Relaxed structures: HfZr3Mo2Ge4

In HfZr3Mo2Ge4, every Zr atom was replaced by Ti, V or Nb. Each began in the structure of HfZr3Mo2Ge4, and the atoms and the lattice relaxed within its symmetry.

HfTi3Mo2Ge4 (Amm2), relaxed in PBEsol (GPAW):
{"group": "Amm2", "cell": {"a": 3.573, "b": 9.326, "c": 9.47}, "sites": [["Ge", "2b", 0.5, 0, 0.3638], ["Ge", "2b", 0.5, 0, 0.6249], ["Ge", "4e", 0.5, 0.1364, 0.0065], ["Hf", "2a", 0, 0, 0.8285], ["Mo", "4e", 0.5, 0.249, 0.752], ["Ti", "2a", 0, 0, 0.1723], ["Ti", "4d", 0, 0.169, 0.4968]]}

HfV3Mo2Ge4 (Amm2), relaxed in PBEsol (GPAW):
{"group": "Amm2", "cell": {"a": 3.41, "b": 9.242, "c": 9.511}, "sites": [["Ge", "2b", 0.5, 0, 0.3609], ["Ge", "2b", 0.5, 0, 0.6232], ["Ge", "4e", 0.5, 0.1419, 0.0098], ["Hf", "2a", 0, 0, 0.8322], ["Mo", "4e", 0.5, 0.2493, 0.7538], ["V", "2a", 0, 0, 0.1683], ["V", "4d", 0, 0.1608, 0.4941]]}

HfNb3Mo2Ge4 (Amm2), relaxed in PBEsol (GPAW):
{"group": "Amm2", "cell": {"a": 3.619, "b": 9.4, "c": 9.531}, "sites": [["Ge", "2b", 0.5, 0, 0.364], ["Ge", "2b", 0.5, 0, 0.6314], ["Ge", "4e", 0.5, 0.1371, 0.0031], ["Hf", "2a", 0, 0, 0.831], ["Mo", "4e", 0.5, 0.2496, 0.7509], ["Nb", "2a", 0, 0, 0.1691], ["Nb", "4d", 0, 0.1653, 0.4982]]}

HfTi3Mo2Ge4 (Amm2), held on the lattice of HfZr3Mo2Ge4, relaxed in r2SCAN (VASP):
{"group": "Amm2", "cell": {"a": 3.816, "b": 9.641, "c": 9.632}, "sites": [["Ge", "2b", 0.5, 0, 0.3633], ["Ge", "2b", 0.5, 0, 0.6274], ["Ge", "4e", 0.5, 0.1367, 0.0054], ["Hf", "2a", 0, 0, 0.8287], ["Mo", "4e", 0.5, 0.2491, 0.7521], ["Ti", "2a", 0, 0, 0.1724], ["Ti", "4d", 0, 0.1697, 0.4966]]}

HfTi3Mo2Ge4 (Amm2), held on the lattice of HfZr3Mo2Ge4, relaxed in PBEsol (GPAW):
{"group": "Amm2", "cell": {"a": 3.787, "b": 9.571, "c": 9.571}, "sites": [["Ge", "2b", 0.5, 0, 0.362], ["Ge", "2b", 0.5, 0, 0.6274], ["Ge", "4e", 0.5, 0.1377, 0.0059], ["Hf", "2a", 0, 0, 0.8292], ["Mo", "4e", 0.5, 0.2487, 0.7523], ["Ti", "2a", 0, 0, 0.1719], ["Ti", "4d", 0, 0.1692, 0.4965]]}
